Hexagonal MgBeSe2 from first principles

This crystal was derived from MgZnSe2 (P63mc; itself made from ZnS by substitution) by replacing Zn by Be.

PBE: plane-wave DFT (VASP), gave the structure
HSE06@PBE: hybrid DFT (GPAW), at the PBE geometry
PET-MAD-S 1.6: machine-learned potential, relaxed for itself
GLLB-SC: DFT with a model potential (GPAW), at the PBE geometry

The crystal is hexagonal, P63mc (No. 186), with a = 3.926 Å, c = 13.157 Å. Its sites are Mg 2b (1/3, 2/3, 0.2527); Be 2a (0, 0, 0.0020); Se 2b (1/3, 2/3, 0.4496), 2a (0, 0, 0.1708). Mg has 4 Se at 2.51 to 2.59 Å; Be has 4 Se at 2.22 to 2.37 Å.

Property | Method and value
Band gap (eV) | PBE gives 2.60, HSE06@PBE gives 3.56, GLLB-SC gives 4.55
Formation energy (eV/atom) | PBE gives −0.923, PET-MAD-S 1.6 gives −1.105
Volume per atom (Å³) | PBE gives 21.95, PET-MAD-S 1.6 gives 21.60
Mean static permittivity | PBE gives 8.3
Bulk modulus (GPa) | PBE gives 55, PET-MAD-S 1.6 gives 54
Harmonic-mean electron mass (m_e) | PBE gives 0.207, GLLB-SC gives 0.237
Harmonic-mean hole mass (m_e) | PBE gives 0.54, GLLB-SC gives 0.62
Mean electronic permittivity | PBE gives 5.40
Shear modulus (GPa) | PBE gives 25, PET-MAD-S 1.6 gives 27

In PBE the gap is direct; the valence edge is mainly Se p; the conduction edge is mainly Se s and Be s.

At 0 K, PBE finds no imaginary vibration at the zone centre, though PET-MAD-S 1.6 finds it unstable, with imaginary vibration at the zone centre (down to 96i cm⁻¹).

Computing times, on virtual CPUs of a shared server
Method | k-points | One run
PBE (VASP) | 7×7×2 | not given
GLLB-SC (GPAW) | 7×7×2 | 61 s on 2 CPUs
HSE06@PBE (GPAW) | 4×4×1 | 42 s on 2 CPUs
PET-MAD-S 1.6 | n/a | 1 s on 1 CPU
One run is the wall time to compute the 8-atom cell from scratch, at fixed geometry with those k-points, plus any analysis of its bands, orbitals and charges, which differs between methods.